Relaxed structures: HgMoO4

In HgMoO4, every Hg atom was replaced by Mg or Zn. Each began in the structure of HgMoO4, and the atoms and the lattice relaxed within its symmetry.

HgMoO4 (C2/c), relaxed in HSE06 (our DFT code):
{"group": "C2/c", "cell": {"a": 11.172, "b": 6.295, "c": 5.167, "beta": 110.6}, "sites": [["Hg", "4c", 0.25, 0.25, 0], ["Mo", "4e", 0, 0.1844, 0.25], ["O", "8f", 0.0989, 0.0895, 0.0315], ["O", "8f", 0.1108, 0.3513, 0.4639]]}

HgMoO4 (C2/c), relaxed in PBEsol (our DFT code):
{"group": "C2/c", "cell": {"a": 11.225, "b": 6.114, "c": 5.135, "beta": 111.97}, "sites": [["Hg", "4c", 0.25, 0.25, 0], ["Mo", "4e", 0, 0.1896, 0.25], ["O", "8f", 0.0979, 0.0898, 0.0322], ["O", "8f", 0.1147, 0.3631, 0.4712]]}

HgMoO4 (C2/c), relaxed in r2SCAN (our DFT code):
{"group": "C2/c", "cell": {"a": 11.281, "b": 6.135, "c": 5.139, "beta": 111.57}, "sites": [["Hg", "4c", 0.25, 0.25, 0], ["Mo", "4e", 0, 0.1911, 0.25], ["O", "8f", 0.0983, 0.0899, 0.0344], ["O", "8f", 0.113, 0.3633, 0.4706]]}

HgMoO4 (C2/c), relaxed in r2SCAN+D3(BJ) (our DFT code):
{"group": "C2/c", "cell": {"a": 11.291, "b": 6.069, "c": 5.117, "beta": 111.84}, "sites": [["Hg", "4c", 0.25, 0.25, 0], ["Mo", "4e", 0, 0.1926, 0.25], ["O", "8f", 0.0982, 0.09, 0.035], ["O", "8f", 0.1135, 0.3666, 0.4722]]}

HgMoO4 (C2/c), relaxed in HISS (our DFT code):
{"group": "C2/c", "cell": {"a": 11.184, "b": 6.166, "c": 5.133, "beta": 111.24}, "sites": [["Hg", "4c", 0.25, 0.25, 0], ["Mo", "4e", 0, 0.1846, 0.25], ["O", "8f", 0.0982, 0.0914, 0.0298], ["O", "8f", 0.1115, 0.3537, 0.4644]]}

HgMoO4 (C2/c), relaxed in LDA (CP2K) (doubtful: it relaxed to a cell whose proportions differ from the given one's by over 8%):
{"group": "C2/c", "cell": {"a": 11.351, "b": 5.883, "c": 5.069, "beta": 114.01}, "sites": [["Hg", "4c", 0.25, 0.25, 0], ["Mo", "4e", 0, 0.1939, 0.25], ["O", "8f", 0.0968, 0.0902, 0.0359], ["O", "8f", 0.1182, 0.3753, 0.4825]]}

MgMoO4 (C2/c), unstable to distortion according to a learned potential, relaxed in PBEsol (our DFT code):
{"group": "C2/c", "cell": {"a": 10.761, "b": 5.678, "c": 4.817, "beta": 113.31}, "sites": [["Mg", "4c", 0.25, 0.25, 0], ["Mo", "4e", 0, 0.1963, 0.25], ["O", "8f", 0.1046, 0.0983, 0.6493], ["O", "8f", 0.1241, 0.3769, 0.2045]]}

MgMoO4 (C2/c), unstable to distortion according to a learned potential, relaxed in r2SCAN (our DFT code):
{"group": "C2/c", "cell": {"a": 10.779, "b": 5.712, "c": 4.819, "beta": 113.52}, "sites": [["Mg", "4c", 0.25, 0.25, 0], ["Mo", "4e", 0, 0.197, 0.25], ["O", "8f", 0.1052, 0.0989, 0.649], ["O", "8f", 0.1233, 0.3751, 0.2019]]}

MgMoO4 (C2/c), unstable to distortion according to a learned potential, relaxed in r2SCAN+D3(BJ) (our DFT code):
{"group": "C2/c", "cell": {"a": 10.752, "b": 5.633, "c": 4.812, "beta": 113.53}, "sites": [["Mg", "4c", 0.25, 0.25, 0], ["Mo", "4e", 0, 0.1995, 0.25], ["O", "8f", 0.1051, 0.099, 0.6489], ["O", "8f", 0.1244, 0.3796, 0.2043]]}

MgMoO4 (C2/c), unstable to distortion according to a learned potential, relaxed in HISS (our DFT code):
{"group": "C2/c", "cell": {"a": 10.703, "b": 5.751, "c": 4.789, "beta": 113.48}, "sites": [["Mg", "4c", 0.25, 0.25, 0], ["Mo", "4e", 0, 0.1925, 0.25], ["O", "8f", 0.1053, 0.0979, 0.6483], ["O", "8f", 0.1206, 0.3682, 0.1998]]}

MgMoO4 (C2/c), unstable to distortion according to a learned potential, relaxed in LDA (CP2K):
{"group": "C2/c", "cell": {"a": 10.741, "b": 5.514, "c": 4.81, "beta": 113.46}, "sites": [["Mg", "4c", 0.25, 0.25, 0], ["Mo", "4e", 0, 0.2014, 0.25], ["O", "8f", 0.1033, 0.097, 0.6507], ["O", "8f", 0.1277, 0.3874, 0.2138]]}

ZnMoO4 (C2/c), unstable to distortion according to a learned potential, relaxed in HSE06 (our DFT code):
{"group": "C2/c", "cell": {"a": 10.869, "b": 5.996, "c": 4.814, "beta": 116.16}, "sites": [["Mo", "4e", 0, 0.1895, 0.25], ["O", "8f", 0.1061, 0.0976, 0.0478], ["O", "8f", 0.1194, 0.3601, 0.5286], ["Zn", "4c", 0.25, 0.25, 0]]}

ZnMoO4 (C2/c), unstable to distortion according to a learned potential, relaxed in r2SCAN (our DFT code):
{"group": "C2/c", "cell": {"a": 10.882, "b": 5.812, "c": 4.829, "beta": 116.22}, "sites": [["Mo", "4e", 0, 0.1973, 0.25], ["O", "8f", 0.1053, 0.0997, 0.0457], ["O", "8f", 0.1231, 0.3727, 0.5302], ["Zn", "4c", 0.25, 0.25, 0]]}

ZnMoO4 (C2/c), unstable to distortion according to a learned potential, relaxed in r2SCAN+D3(BJ) (our DFT code):
{"group": "C2/c", "cell": {"a": 10.868, "b": 5.733, "c": 4.823, "beta": 116.28}, "sites": [["Mo", "4e", 0, 0.1996, 0.25], ["O", "8f", 0.105, 0.0999, 0.0452], ["O", "8f", 0.1242, 0.377, 0.5297], ["Zn", "4c", 0.25, 0.25, 0]]}

ZnMoO4 (C2/c), unstable to distortion according to a learned potential, relaxed in HISS (our DFT code):
{"group": "C2/c", "cell": {"a": 10.804, "b": 5.861, "c": 4.817, "beta": 115.94}, "sites": [["Mo", "4e", 0, 0.1922, 0.25], ["O", "8f", 0.1053, 0.0989, 0.0447], ["O", "8f", 0.1202, 0.3651, 0.5229], ["Zn", "4c", 0.25, 0.25, 0]]}

ZnMoO4 (C2/c), unstable to distortion according to a learned potential, relaxed in LDA (CP2K):
{"group": "C2/c", "cell": {"a": 10.76, "b": 5.6, "c": 4.793, "beta": 115.67}, "sites": [["Mo", "4e", 0, 0.2018, 0.25], ["O", "8f", 0.1035, 0.0997, 0.6651], ["O", "8f", 0.128, 0.3836, 0.2198], ["Zn", "4c", 0.25, 0.25, 0]]}
